Relaxed structures: PtAu3

In PtAu3, every Au atom was replaced by Zn, Rh or Ag. Each began in the structure of PtAu3, and the atoms and the lattice relaxed within its symmetry.

PtAu3 (P4/mmm), relaxed in SCAN+rVV10 (VASP):
{"group": "P4/mmm", "cell": {"a": 2.862, "c": 7.98}, "sites": [["Au", "1b", 0, 0, 0.5], ["Au", "2h", 0.5, 0.5, 0.2438], ["Pt", "1a", 0, 0, 0]]}

PtAu3 (P4/mmm), relaxed in HISS (our DFT code):
{"group": "P4/mmm", "cell": {"a": 2.857, "c": 8.244}, "sites": [["Au", "1b", 0, 0, 0.5], ["Au", "2h", 0.5, 0.5, 0.243], ["Pt", "1a", 0, 0, 0]]}

PtAu3 (P4/mmm), relaxed in HSE06 (our DFT code):
{"group": "P4/mmm", "cell": {"a": 2.865, "c": 8.234}, "sites": [["Au", "1b", 0, 0, 0.5], ["Au", "2h", 0.5, 0.5, 0.243], ["Pt", "1a", 0, 0, 0]]}

PtZn3 (P4/mmm), unstable to distortion according to a learned potential, relaxed in PBEsol (our DFT code):
{"group": "P4/mmm", "cell": {"a": 2.834, "c": 7.052}, "sites": [["Pt", "1a", 0, 0, 0], ["Zn", "1b", 0, 0, 0.5], ["Zn", "2h", 0.5, 0.5, 0.2444]]}

PtZn3 (P4/mmm), unstable to distortion according to a learned potential, relaxed in TPSS (VASP):
{"group": "P4/mmm", "cell": {"a": 2.843, "c": 7.04}, "sites": [["Pt", "1a", 0, 0, 0], ["Zn", "1b", 0, 0, 0.5], ["Zn", "2h", 0.5, 0.5, 0.2461]]}

PtZn3 (P4/mmm), unstable to distortion according to a learned potential, relaxed in SCAN+rVV10 (VASP):
{"group": "P4/mmm", "cell": {"a": 2.785, "c": 7.163}, "sites": [["Pt", "1a", 0, 0, 0], ["Zn", "1b", 0, 0, 0.5], ["Zn", "2h", 0.5, 0.5, 0.2442]]}

PtZn3 (P4/mmm), unstable to distortion according to a learned potential, relaxed in HISS (our DFT code):
{"group": "P4/mmm", "cell": {"a": 2.895, "c": 6.977}, "sites": [["Pt", "1a", 0, 0, 0], ["Zn", "1b", 0, 0, 0.5], ["Zn", "2h", 0.5, 0.5, 0.2391]]}

PtZn3 (P4/mmm), unstable to distortion according to a learned potential, relaxed in HSE06 (our DFT code):
{"group": "P4/mmm", "cell": {"a": 2.903, "c": 7.032}, "sites": [["Pt", "1a", 0, 0, 0], ["Zn", "1b", 0, 0, 0.5], ["Zn", "2h", 0.5, 0.5, 0.2387]]}

PtRh3 (P4/mmm), relaxed in TPSS (VASP):
{"group": "P4/mmm", "cell": {"a": 2.714, "c": 7.705}, "sites": [["Pt", "1a", 0, 0, 0], ["Rh", "1b", 0, 0, 0.5], ["Rh", "2h", 0.5, 0.5, 0.2579]]}

PtRh3 (P4/mmm), relaxed in SCAN+rVV10 (VASP):
{"group": "P4/mmm", "cell": {"a": 2.684, "c": 7.642}, "sites": [["Pt", "1a", 0, 0, 0], ["Rh", "1b", 0, 0, 0.5], ["Rh", "2h", 0.5, 0.5, 0.2574]]}

PtRh3 (P4/mmm), relaxed in HISS (our DFT code):
{"group": "P4/mmm", "cell": {"a": 2.687, "c": 7.635}, "sites": [["Pt", "1a", 0, 0, 0], ["Rh", "1b", 0, 0, 0.5], ["Rh", "2h", 0.5, 0.5, 0.2585]]}

PtRh3 (P4/mmm), relaxed in HSE06 (our DFT code):
{"group": "P4/mmm", "cell": {"a": 2.693, "c": 7.667}, "sites": [["Pt", "1a", 0, 0, 0], ["Rh", "1b", 0, 0, 0.5], ["Rh", "2h", 0.5, 0.5, 0.259]]}

PtAg3 (P4/mmm), relaxed in PBEsol (our DFT code):
{"group": "P4/mmm", "cell": {"a": 2.822, "c": 8.091}, "sites": [["Ag", "1b", 0, 0, 0.5], ["Ag", "2h", 0.5, 0.5, 0.2454], ["Pt", "1a", 0, 0, 0]]}

PtAg3 (P4/mmm), relaxed in TPSS (VASP):
{"group": "P4/mmm", "cell": {"a": 2.845, "c": 8.153}, "sites": [["Ag", "1b", 0, 0, 0.5], ["Ag", "2h", 0.5, 0.5, 0.2454], ["Pt", "1a", 0, 0, 0]]}

PtAg3 (P4/mmm), relaxed in SCAN+rVV10 (VASP):
{"group": "P4/mmm", "cell": {"a": 2.812, "c": 8.18}, "sites": [["Ag", "1b", 0, 0, 0.5], ["Ag", "2h", 0.5, 0.5, 0.2449], ["Pt", "1a", 0, 0, 0]]}

PtAg3 (P4/mmm), relaxed in HISS (our DFT code):
{"group": "P4/mmm", "cell": {"a": 2.859, "c": 8.24}, "sites": [["Ag", "1b", 0, 0, 0.5], ["Ag", "2h", 0.5, 0.5, 0.2421], ["Pt", "1a", 0, 0, 0]]}

PtAg3 (P4/mmm), relaxed in HSE06 (our DFT code):
{"group": "P4/mmm", "cell": {"a": 2.859, "c": 8.247}, "sites": [["Ag", "1b", 0, 0, 0.5], ["Ag", "2h", 0.5, 0.5, 0.2424], ["Pt", "1a", 0, 0, 0]]}

PtRh3 (P4/mmm), held on the lattice of PtAu3, relaxed in r2SCAN (our DFT code):
{"group": "P4/mmm", "cell": {"a": 2.894, "c": 8.078}, "sites": [["Pt", "1a", 0, 0, 0], ["Rh", "1b", 0, 0, 0.5], ["Rh", "2h", 0.5, 0.5, 0.262]]}

PtRh3 (P4/mmm), held on the lattice of PtAu3, relaxed in PBEsol (our DFT code):
{"group": "P4/mmm", "cell": {"a": 2.869, "c": 8.002}, "sites": [["Pt", "1a", 0, 0, 0], ["Rh", "1b", 0, 0, 0.5], ["Rh", "2h", 0.5, 0.5, 0.2602]]}

PtRh3 (P4/mmm), held on the lattice of PtAu3, relaxed in TPSS (VASP):
{"group": "P4/mmm", "cell": {"a": 2.888, "c": 8.093}, "sites": [["Pt", "1a", 0, 0, 0], ["Rh", "1b", 0, 0, 0.5], ["Rh", "2h", 0.5, 0.5, 0.2605]]}

PtRh3 (P4/mmm), held on the lattice of PtAu3, relaxed in SCAN+rVV10 (VASP):
{"group": "P4/mmm", "cell": {"a": 2.862, "c": 7.982}, "sites": [["Pt", "1a", 0, 0, 0], ["Rh", "1b", 0, 0, 0.5], ["Rh", "2h", 0.5, 0.5, 0.2597]]}

PtRh3 (P4/mmm), held on the lattice of PtAu3, relaxed in HISS (our DFT code):
{"group": "P4/mmm", "cell": {"a": 2.856, "c": 8.245}, "sites": [["Pt", "1a", 0, 0, 0], ["Rh", "1b", 0, 0, 0.5], ["Rh", "2h", 0.5, 0.5, 0.2645]]}

PtRh3 (P4/mmm), held on the lattice of PtAu3, relaxed in HSE06 (our DFT code):
{"group": "P4/mmm", "cell": {"a": 2.865, "c": 8.233}, "sites": [["Pt", "1a", 0, 0, 0], ["Rh", "1b", 0, 0, 0.5], ["Rh", "2h", 0.5, 0.5, 0.2643]]}
